Relaxed structures: Mo3B2

In Mo3B2, one Mo atom in 18 (6-fold site) was replaced by Si, Y or Rh. All runs used one cell of 30 atoms, in which the atoms and the lattice relaxed.

Si substituting for Mo (6-fold site) in Mo3B2 (P4/mbm), 1 in 18, relaxed in r2SCAN:
{"group": "Amm2", "cell": {"a": 9.457, "b": 8.408, "c": 8.52}, "sites": [["B", "2b", 0.5, 0, 0.1124], ["B", "2b", 0.5, 0, 0.8898], ["B", "4c", 0.1678, 0, 0.113], ["B", "4c", 0.1679, 0, 0.889], ["B", "4e", 0.5, 0.1132, 0.4975], ["B", "8f", 0.1655, 0.1109, 0.5015], ["Mo", "2a", 0, 0, 0.3302], ["Mo", "4c", 0.3292, 0, 0.3247], ["Mo", "4c", 0.3412, 0, 0.6718], ["Mo", "4d", 0, 0.1689, 0.0021], ["Mo", "4e", 0.5, 0.2487, 0.2507], ["Mo", "8f", 0.162, 0.2426, 0.7478], ["Mo", "8f", 0.3326, 0.1741, 0.0003], ["Si", "2a", 0, 0, 0.671]]}

Si substituting for Mo (6-fold site) in Mo3B2 (P4/mbm), 1 in 18, relaxed in PBEsol:
{"group": "Amm2", "cell": {"a": 9.402, "b": 8.367, "c": 8.489}, "sites": [["B", "2b", 0.5, 0, 0.1132], ["B", "2b", 0.5, 0, 0.889], ["B", "4c", 0.1677, 0, 0.1135], ["B", "4c", 0.1682, 0, 0.8884], ["B", "4e", 0.5, 0.114, 0.4971], ["B", "8f", 0.1655, 0.1114, 0.5012], ["Mo", "2a", 0, 0, 0.3296], ["Mo", "4c", 0.3291, 0, 0.3248], ["Mo", "4c", 0.3413, 0, 0.6711], ["Mo", "4d", 0, 0.1696, 0.0021], ["Mo", "4e", 0.5, 0.2486, 0.2506], ["Mo", "8f", 0.1621, 0.2429, 0.7479], ["Mo", "8f", 0.3324, 0.1741, 0.0001], ["Si", "2a", 0, 0, 0.6761]]}

Si substituting for Mo (6-fold site) in Mo3B2 (P4/mbm), 1 in 18, relaxed in HSE06:
{"group": "Amm2", "cell": {"a": 9.418, "b": 8.369, "c": 8.471}, "sites": [["B", "2b", 0.5, 0, 0.1122], ["B", "2b", 0.5, 0, 0.889], ["B", "4c", 0.1676, 0, 0.1126], ["B", "4c", 0.169, 0, 0.8885], ["B", "4e", 0.5, 0.1136, 0.4972], ["B", "8f", 0.165, 0.1108, 0.5014], ["Mo", "2a", 0, 0, 0.33], ["Mo", "4c", 0.329, 0, 0.324], ["Mo", "4c", 0.3416, 0, 0.6713], ["Mo", "4d", 0, 0.1687, 0.002], ["Mo", "4e", 0.5, 0.2488, 0.2502], ["Mo", "8f", 0.1625, 0.2436, 0.7474], ["Mo", "8f", 0.3328, 0.174, 0.0001], ["Si", "2a", 0, 0, 0.6815]]}

Y substituting for Mo (6-fold site) in Mo3B2 (P4/mbm), 1 in 18, relaxed in r2SCAN:
{"group": "Amm2", "cell": {"a": 9.569, "b": 8.494, "c": 8.591}, "sites": [["B", "2b", 0.5, 0, 0.1135], ["B", "2b", 0.5, 0, 0.8875], ["B", "4c", 0.168, 0, 0.111], ["B", "4c", 0.1759, 0, 0.8962], ["B", "4e", 0.5, 0.1113, 0.4983], ["B", "8f", 0.1736, 0.114, 0.4953], ["Mo", "2a", 0, 0, 0.3241], ["Mo", "4c", 0.3329, 0, 0.3221], ["Mo", "4c", 0.3376, 0, 0.6723], ["Mo", "4d", 0, 0.1725, 0.0032], ["Mo", "4e", 0.5, 0.2492, 0.7508], ["Mo", "8f", 0.1743, 0.2465, 0.2512], ["Mo", "8f", 0.3366, 0.1742, 0.0002], ["Y", "2a", 0, 0, 0.6807]]}

Y substituting for Mo (6-fold site) in Mo3B2 (P4/mbm), 1 in 18, relaxed in PBEsol:
{"group": "Amm2", "cell": {"a": 9.507, "b": 8.45, "c": 8.547}, "sites": [["B", "2b", 0.5, 0, 0.1145], ["B", "2b", 0.5, 0, 0.8864], ["B", "4c", 0.168, 0, 0.112], ["B", "4c", 0.1758, 0, 0.8952], ["B", "4e", 0.5, 0.1121, 0.4982], ["B", "8f", 0.1731, 0.1149, 0.4954], ["Mo", "2a", 0, 0, 0.3246], ["Mo", "4c", 0.3328, 0, 0.3225], ["Mo", "4c", 0.3374, 0, 0.6718], ["Mo", "4d", 0, 0.1727, 0.0029], ["Mo", "4e", 0.5, 0.2494, 0.7509], ["Mo", "8f", 0.1738, 0.247, 0.2511], ["Mo", "8f", 0.3365, 0.174, 0.0003], ["Y", "2a", 0, 0, 0.6805]]}

Y substituting for Mo (6-fold site) in Mo3B2 (P4/mbm), 1 in 18, relaxed in HSE06:
{"group": "Amm2", "cell": {"a": 9.523, "b": 8.455, "c": 8.542}, "sites": [["B", "2b", 0.5, 0, 0.1139], ["B", "2b", 0.5, 0, 0.8873], ["B", "4c", 0.1677, 0, 0.1109], ["B", "4c", 0.176, 0, 0.8954], ["B", "4e", 0.5, 0.1116, 0.4983], ["B", "8f", 0.1736, 0.1146, 0.4958], ["Mo", "2a", 0, 0, 0.3243], ["Mo", "4c", 0.3323, 0, 0.3217], ["Mo", "4c", 0.3376, 0, 0.6728], ["Mo", "4d", 0, 0.1721, 0.0033], ["Mo", "4e", 0.5, 0.2491, 0.7509], ["Mo", "8f", 0.1744, 0.2462, 0.2511], ["Mo", "8f", 0.3366, 0.1742, 0], ["Y", "2a", 0, 0, 0.6804]]}

Rh substituting for Mo (6-fold site) in Mo3B2 (P4/mbm), 1 in 18, relaxed in r2SCAN:
{"group": "Amm2", "cell": {"a": 9.4, "b": 8.498, "c": 8.53}, "sites": [["B", "2b", 0.5, 0, 0.1147], ["B", "2b", 0.5, 0, 0.8896], ["B", "4c", 0.1649, 0, 0.8893], ["B", "4c", 0.1675, 0, 0.1144], ["B", "4e", 0.5, 0.1127, 0.502], ["B", "8f", 0.1689, 0.1145, 0.4977], ["Mo", "2a", 0, 0, 0.3168], ["Mo", "4c", 0.3322, 0, 0.6779], ["Mo", "4c", 0.3331, 0, 0.3294], ["Mo", "4d", 0, 0.1712, 0.0019], ["Mo", "4e", 0.5, 0.2483, 0.7521], ["Mo", "8f", 0.1644, 0.2484, 0.7517], ["Mo", "8f", 0.3327, 0.1728, 0.0023], ["Rh", "2a", 0, 0, 0.6383]]}

Rh substituting for Mo (6-fold site) in Mo3B2 (P4/mbm), 1 in 18, relaxed in PBEsol:
{"group": "Amm2", "cell": {"a": 9.338, "b": 8.465, "c": 8.486}, "sites": [["B", "2b", 0.5, 0, 0.1154], ["B", "2b", 0.5, 0, 0.8889], ["B", "4c", 0.1645, 0, 0.8875], ["B", "4c", 0.1674, 0, 0.1151], ["B", "4e", 0.5, 0.1138, 0.5018], ["B", "8f", 0.1687, 0.1151, 0.4978], ["Mo", "2a", 0, 0, 0.3182], ["Mo", "4c", 0.3322, 0, 0.6771], ["Mo", "4c", 0.3331, 0, 0.3296], ["Mo", "4d", 0, 0.1711, 0.002], ["Mo", "4e", 0.5, 0.2483, 0.7519], ["Mo", "8f", 0.1644, 0.2485, 0.7516], ["Mo", "8f", 0.3326, 0.1725, 0.0021], ["Rh", "2a", 0, 0, 0.6413]]}

Rh substituting for Mo (6-fold site) in Mo3B2 (P4/mbm), 1 in 18, relaxed in HSE06:
{"group": "Amm2", "cell": {"a": 9.358, "b": 8.456, "c": 8.485}, "sites": [["B", "2b", 0.5, 0, 0.1151], ["B", "2b", 0.5, 0, 0.8891], ["B", "4c", 0.1644, 0, 0.8887], ["B", "4c", 0.1675, 0, 0.1149], ["B", "4e", 0.5, 0.1132, 0.5022], ["B", "8f", 0.169, 0.1152, 0.4979], ["Mo", "2a", 0, 0, 0.3153], ["Mo", "4c", 0.332, 0, 0.6785], ["Mo", "4c", 0.3331, 0, 0.3298], ["Mo", "4d", 0, 0.1711, 0.0016], ["Mo", "4e", 0.5, 0.248, 0.7523], ["Mo", "8f", 0.1645, 0.2488, 0.7517], ["Mo", "8f", 0.3327, 0.1729, 0.0024], ["Rh", "2a", 0, 0, 0.6364]]}
